Relaxed structures: TiTaFeCo

One point defect at a time was put into TiTaFeCo: Ta-on-Fe antisite; Ta-on-Co antisite; Ta vacancy. The perfect cell has 32 atoms. Its lattice was held, and the atoms relaxed.

A neutral Ta-on-Fe antisite in TiTaFeCo (F-43m), 32-atom cell, spin-polarized, relaxed in r2SCAN:
{"group": "F-43m", "cell": {"a": 12.096}, "sites": [["Co", "4a", 0, 0, 0], ["Co", "4b", 0, 0, 0.5], ["Co", "24g", 0.002, 0.25, 0.25], ["Fe", "4c", 0.25, 0.25, 0.25], ["Fe", "24f", 0, 0, 0.2509], ["Ta", "4d", 0.25, 0.25, 0.75], ["Ta", "16e", 0.1221, 0.1221, 0.8779], ["Ta", "16e", 0.1254, 0.1254, 0.3746], ["Ti", "16e", 0.123, 0.123, 0.623], ["Ti", "16e", 0.1256, 0.1256, 0.1256]]}

A neutral Ta-on-Fe antisite in TiTaFeCo (F-43m), 32-atom cell, spin-polarized, relaxed in PBEsol:
{"group": "F-43m", "cell": {"a": 11.941}, "sites": [["Co", "4a", 0, 0, 0], ["Co", "4b", 0, 0, 0.5], ["Co", "24g", 0.0029, 0.25, 0.25], ["Fe", "4c", 0.25, 0.25, 0.25], ["Fe", "24f", 0, 0, 0.2512], ["Ta", "4d", 0.25, 0.25, 0.75], ["Ta", "16e", 0.1219, 0.1219, 0.8781], ["Ta", "16e", 0.1254, 0.1254, 0.3746], ["Ti", "16e", 0.123, 0.123, 0.623], ["Ti", "16e", 0.1256, 0.1256, 0.1256]]}

A neutral Ta-on-Co antisite in TiTaFeCo (F-43m), 32-atom cell, spin-polarized, relaxed in r2SCAN:
{"group": "F-43m", "cell": {"a": 12.096}, "sites": [["Co", "4b", 0, 0, 0.5], ["Co", "24g", 0.0011, 0.25, 0.25], ["Fe", "4c", 0.25, 0.25, 0.25], ["Fe", "4d", 0.25, 0.25, 0.75], ["Fe", "24f", 0, 0, 0.2535], ["Ta", "4a", 0, 0, 0], ["Ta", "16e", 0.1245, 0.1245, 0.3755], ["Ta", "16e", 0.1276, 0.1276, 0.8724], ["Ti", "16e", 0.1242, 0.1242, 0.6242], ["Ti", "16e", 0.1269, 0.1269, 0.1269]]}

A neutral Ta-on-Co antisite in TiTaFeCo (F-43m), 32-atom cell, spin-polarized, relaxed in PBEsol:
{"group": "F-43m", "cell": {"a": 11.941}, "sites": [["Co", "4b", 0, 0, 0.5], ["Co", "24g", 0.0015, 0.25, 0.25], ["Fe", "4c", 0.25, 0.25, 0.25], ["Fe", "4d", 0.25, 0.25, 0.75], ["Fe", "24f", 0, 0, 0.254], ["Ta", "4a", 0, 0, 0], ["Ta", "16e", 0.1244, 0.1244, 0.3756], ["Ta", "16e", 0.1278, 0.1278, 0.8722], ["Ti", "16e", 0.1244, 0.1244, 0.6244], ["Ti", "16e", 0.1268, 0.1268, 0.1268]]}

A neutral Ta vacancy in TiTaFeCo (F-43m), 32-atom cell, spin-polarized, relaxed in r2SCAN (doubtful):
{"group": "F-43m", "cell": {"a": 12.096}, "sites": [["Co", "16e", 0.1212, 0.1212, 0.8788], ["Co", "16e", 0.1267, 0.1267, 0.3733], ["Fe", "16e", 0.1198, 0.1198, 0.6198], ["Fe", "16e", 0.126, 0.126, 0.126], ["Ta", "4c", 0.25, 0.25, 0.25], ["Ta", "24f", 0, 0, 0.251], ["Ti", "4a", 0, 0, 0], ["Ti", "4b", 0, 0, 0.5], ["Ti", "24g", 0.0108, 0.25, 0.75]]}

A neutral Ta vacancy in TiTaFeCo (F-43m), 32-atom cell, spin-polarized, relaxed in PBEsol:
{"group": "F-43m", "cell": {"a": 11.941}, "sites": [["Co", "16e", 0.1221, 0.1221, 0.8779], ["Co", "16e", 0.1274, 0.1274, 0.3726], ["Fe", "16e", 0.1212, 0.1212, 0.6212], ["Fe", "16e", 0.1259, 0.1259, 0.1259], ["Ta", "4c", 0.25, 0.25, 0.25], ["Ta", "24f", 0, 0, 0.251], ["Ti", "4a", 0, 0, 0], ["Ti", "4b", 0, 0, 0.5], ["Ti", "24g", 0.0115, 0.25, 0.75]]}
